Tetragonal VGe2W3 from first principles

VGe2W3 was built from TaNb2W3 (P4/mmm) by replacing Ta by Mo, then replacing Mo by V, then replacing Nb by Ge.

The geometry is from r2SCAN (500 eV cutoff) under symmetry constraints. Values from the hybrid HSE06, PBEsol and the machine-learned potential MACE-MPA-0 follow a separate relaxation.

Computing times, on virtual CPUs of a shared AMD EPYC server
Method | k-points | One run
r2SCAN | 12×12×4 | 48 s on 1 CPU
PBEsol | 12×12×4 | 24 s on 1 CPU
r2SCAN+SOC | 12×12×4 | 54 s on 2 CPUs
HSE06 | 10×10×3 | 34 s on 4 CPUs
MACE-MPA-0 | n/a | under 1 s on 1 CPU
One run is the wall time to compute the 6-atom cell from scratch, at fixed geometry with those k-points, plus any analysis of its bands, orbitals and charges, which differs between methods.

HSE06 tends to make a metal's bands too wide and its moments too large, so a GGA is often nearer to measurement. The density of states is a broadened average over interpolated bands, and can be 20% or more from the value at the Fermi level itself.

{"space_group": "P4/mmm (No. 123)", "abc_angstrom": [3.256, 3.256, 8.455], "angles": [90, 90, 90], "sites": [["Ge", "2g", 0, 0, 0.3248], ["V", "1a", 0, 0, 0], ["W", "1d", 0.5, 0.5, 0.5], ["W", "2h", 0.5, 0.5, 0.1613]]}

Property | r2SCAN | HSE06 | PBEsol | MACE-MPA-0
Formation energy (eV/atom) | 0.258 | 0.231 | 0.172 | 0.140
Volume per atom (Å³) | 14.94 | 14.86 | 14.75 | 14.72
Bulk modulus (GPa) | n/a | 240 | 236 | 217
Density of states at E_F (states/eV per atom) | 0.57 | 0.41 | 0.63 | n/a
Shear modulus (GPa) | n/a | n/a | 79 | 71
Debye temperature from elasticity (K) | n/a | n/a | 323 | 307
Highest phonon at Γ (cm⁻¹) | 335 | n/a | 326 | 169

It has no band gap in r2SCAN, and the states at the Fermi level are mainly W d. It has none in HSE06 either.

At 0 K, r2SCAN finds a vibration that is very soft or unstable, though PBEsol finds no imaginary vibration at the zone centre. In r2SCAN it is unstable against its elements.